Relaxed structures: SiSTe

Biaxial strain was applied to SiSTe in the (0001) plane. Positive strain is tensile. Indices refer to the conventional cell of the ordered crystal (R-3m). The atoms and the rest of the lattice relaxed, so that the only stress is the imposed one.

SiSTe (R-3m), relaxed in rVV10 (our DFT code):
{"group": "R-3m", "cell": {"a": 3.561, "c": 38.246}, "sites": [["S", "6c", 0, 0, 0.3728], ["Si", "6c", 0, 0, 0.0723], ["Te", "6c", 0, 0, 0.2136]]}

SiSTe (R-3m), relaxed in vdW-DF3-opt2 (Quantum ESPRESSO):
{"group": "R-3m", "cell": {"a": 3.517, "c": 37.748}, "sites": [["S", "6c", 0, 0, 0.3729], ["Si", "6c", 0, 0, 0.0728], ["Te", "6c", 0, 0, 0.213]]}

SiSTe (R-3m), relaxed in optB86b-vdW (VASP):
{"group": "R-3m", "cell": {"a": 3.515, "c": 37.88}, "sites": [["S", "6c", 0, 0, 0.3733], ["Si", "6c", 0, 0, 0.0731], ["Te", "6c", 0, 0, 0.213]]}

SiSTe (R-3m), relaxed in r2SCAN+rVV10 (VASP):
{"group": "R-3m", "cell": {"a": 3.519, "c": 38.115}, "sites": [["S", "6c", 0, 0, 0.3741], ["Si", "6c", 0, 0, 0.0734], ["Te", "6c", 0, 0, 0.2145]]}

SiSTe (R-3m), relaxed in rev-vdW-DF2 (CP2K):
{"group": "R-3m", "cell": {"a": 3.55, "c": 37.801}, "sites": [["S", "6c", 0, 0, 0.3716], ["Si", "6c", 0, 0, 0.0717], ["Te", "6c", 0, 0, 0.2147]]}

SiSTe (R-3m), -1.5% biaxial strain in the (0001) plane, relaxed in r2SCAN+D3(BJ) (our DFT code):
{"group": "R-3m", "cell": {"a": 3.461, "c": 38.149}, "sites": [["S", "6c", 0, 0, 0.3741], ["Si", "6c", 0, 0, 0.0735], ["Te", "6c", 0, 0, 0.214]]}

SiSTe (R-3m), -1.5% biaxial strain in the (0001) plane, relaxed in rVV10 (our DFT code):
{"group": "R-3m", "cell": {"a": 3.507, "c": 38.619}, "sites": [["S", "6c", 0, 0, 0.373], ["Si", "6c", 0, 0, 0.0723], ["Te", "6c", 0, 0, 0.2134]]}

SiSTe (R-3m), -1.5% biaxial strain in the (0001) plane, relaxed in optB86b-vdW (VASP):
{"group": "R-3m", "cell": {"a": 3.462, "c": 38.204}, "sites": [["S", "6c", 0, 0, 0.3734], ["Si", "6c", 0, 0, 0.073], ["Te", "6c", 0, 0, 0.2127]]}

SiSTe (R-3m), -1.5% biaxial strain in the (0001) plane, relaxed in HSE06+D3(BJ) (our DFT code):
{"group": "R-3m", "cell": {"a": 3.405, "c": 36.783}, "sites": [["S", "6c", 0, 0, 0.3734], ["Si", "6c", 0, 0, 0.0738], ["Te", "6c", 0, 0, 0.2125]]}

SiSTe (R-3m), -0.75% biaxial strain in the (0001) plane, relaxed in r2SCAN+D3(BJ) (our DFT code):
{"group": "R-3m", "cell": {"a": 3.487, "c": 38.05}, "sites": [["S", "6c", 0, 0, 0.3741], ["Si", "6c", 0, 0, 0.0735], ["Te", "6c", 0, 0, 0.2143]]}

SiSTe (R-3m), -0.75% biaxial strain in the (0001) plane, relaxed in rVV10 (our DFT code):
{"group": "R-3m", "cell": {"a": 3.534, "c": 38.447}, "sites": [["S", "6c", 0, 0, 0.3729], ["Si", "6c", 0, 0, 0.0723], ["Te", "6c", 0, 0, 0.2136]]}

SiSTe (R-3m), -0.75% biaxial strain in the (0001) plane, relaxed in optB86b-vdW (VASP):
{"group": "R-3m", "cell": {"a": 3.488, "c": 38.042}, "sites": [["S", "6c", 0, 0, 0.3734], ["Si", "6c", 0, 0, 0.0731], ["Te", "6c", 0, 0, 0.2129]]}

SiSTe (R-3m), -0.75% biaxial strain in the (0001) plane, relaxed in HSE06+D3(BJ) (our DFT code):
{"group": "R-3m", "cell": {"a": 3.431, "c": 36.691}, "sites": [["S", "6c", 0, 0, 0.3734], ["Si", "6c", 0, 0, 0.0737], ["Te", "6c", 0, 0, 0.2127]]}

SiSTe (R-3m), +0.75% biaxial strain in the (0001) plane, relaxed in r2SCAN+D3(BJ) (our DFT code):
{"group": "R-3m", "cell": {"a": 3.54, "c": 37.826}, "sites": [["S", "6c", 0, 0, 0.3739], ["Si", "6c", 0, 0, 0.0734], ["Te", "6c", 0, 0, 0.2149]]}

SiSTe (R-3m), +0.75% biaxial strain in the (0001) plane, relaxed in rVV10 (our DFT code):
{"group": "R-3m", "cell": {"a": 3.588, "c": 38.024}, "sites": [["S", "6c", 0, 0, 0.3726], ["Si", "6c", 0, 0, 0.0724], ["Te", "6c", 0, 0, 0.2137]]}

SiSTe (R-3m), +0.75% biaxial strain in the (0001) plane, relaxed in optB86b-vdW (VASP):
{"group": "R-3m", "cell": {"a": 3.541, "c": 37.705}, "sites": [["S", "6c", 0, 0, 0.3732], ["Si", "6c", 0, 0, 0.073], ["Te", "6c", 0, 0, 0.2131]]}

SiSTe (R-3m), +0.75% biaxial strain in the (0001) plane, relaxed in HSE06+D3(BJ) (our DFT code):
{"group": "R-3m", "cell": {"a": 3.483, "c": 36.395}, "sites": [["S", "6c", 0, 0, 0.3734], ["Si", "6c", 0, 0, 0.0738], ["Te", "6c", 0, 0, 0.2129]]}

SiSTe (R-3m), +1.5% biaxial strain in the (0001) plane, relaxed in r2SCAN+D3(BJ) (our DFT code):
{"group": "R-3m", "cell": {"a": 3.566, "c": 37.692}, "sites": [["S", "6c", 0, 0, 0.3738], ["Si", "6c", 0, 0, 0.0733], ["Te", "6c", 0, 0, 0.2151]]}

SiSTe (R-3m), +1.5% biaxial strain in the (0001) plane, relaxed in rVV10 (our DFT code):
{"group": "R-3m", "cell": {"a": 3.614, "c": 37.785}, "sites": [["S", "6c", 0, 0, 0.3725], ["Si", "6c", 0, 0, 0.0724], ["Te", "6c", 0, 0, 0.2137]]}

SiSTe (R-3m), +1.5% biaxial strain in the (0001) plane, relaxed in vdW-DF3-opt2 (Quantum ESPRESSO):
{"group": "R-3m", "cell": {"a": 3.57, "c": 37.341}, "sites": [["S", "6c", 0, 0, 0.3726], ["Si", "6c", 0, 0, 0.0727], ["Te", "6c", 0, 0, 0.2132]]}

SiSTe (R-3m), +1.5% biaxial strain in the (0001) plane, relaxed in optB86b-vdW (VASP):
{"group": "R-3m", "cell": {"a": 3.567, "c": 37.5}, "sites": [["S", "6c", 0, 0, 0.3731], ["Si", "6c", 0, 0, 0.073], ["Te", "6c", 0, 0, 0.2132]]}

SiSTe (R-3m), +1.5% biaxial strain in the (0001) plane, relaxed in r2SCAN+rVV10 (VASP):
{"group": "R-3m", "cell": {"a": 3.573, "c": 37.849}, "sites": [["S", "6c", 0, 0, 0.3738], ["Si", "6c", 0, 0, 0.0733], ["Te", "6c", 0, 0, 0.2151]]}

SiSTe (R-3m), +1.5% biaxial strain in the (0001) plane, relaxed in HSE06+D3(BJ) (our DFT code):
{"group": "R-3m", "cell": {"a": 3.509, "c": 36.145}, "sites": [["S", "6c", 0, 0, 0.3734], ["Si", "6c", 0, 0, 0.0739], ["Te", "6c", 0, 0, 0.213]]}

SiSTe (R-3m), +1.5% biaxial strain in the (0001) plane, relaxed in rev-vdW-DF2 (CP2K):
{"group": "R-3m", "cell": {"a": 3.603, "c": 37.385}, "sites": [["S", "6c", 0, 0, 0.3712], ["Si", "6c", 0, 0, 0.0717], ["Te", "6c", 0, 0, 0.2151]]}

SiSTe (R-3m), +1.5% biaxial strain in the (0001) plane, other dimensions held, relaxed in r2SCAN+D3(BJ) (our DFT code) (doubtful: two programs disagree under rVV10):
{"group": "R-3m", "cell": {"a": 3.566, "c": 37.943}, "sites": [["S", "6c", 0, 0, 0.374], ["Si", "6c", 0, 0, 0.0734], ["Te", "6c", 0, 0, 0.2153]]}

SiSTe (R-3m), +1.5% biaxial strain in the (0001) plane, other dimensions held, relaxed in rVV10 (our DFT code) (doubtful: two programs disagree under rVV10):
{"group": "R-3m", "cell": {"a": 3.614, "c": 38.246}, "sites": [["S", "6c", 0, 0, 0.3729], ["Si", "6c", 0, 0, 0.0725], ["Te", "6c", 0, 0, 0.2141]]}

SiSTe (R-3m), +1.5% biaxial strain in the (0001) plane, other dimensions held, relaxed in optB86b-vdW (VASP):
{"group": "R-3m", "cell": {"a": 3.567, "c": 37.881}, "sites": [["S", "6c", 0, 0, 0.3734], ["Si", "6c", 0, 0, 0.0731], ["Te", "6c", 0, 0, 0.2136]]}

SiSTe (R-3m), +1.5% biaxial strain in the (0001) plane, other dimensions held, relaxed in HSE06+D3(BJ) (our DFT code):
{"group": "R-3m", "cell": {"a": 3.509, "c": 36.559}, "sites": [["S", "6c", 0, 0, 0.3739], ["Si", "6c", 0, 0, 0.0741], ["Te", "6c", 0, 0, 0.2133]]}
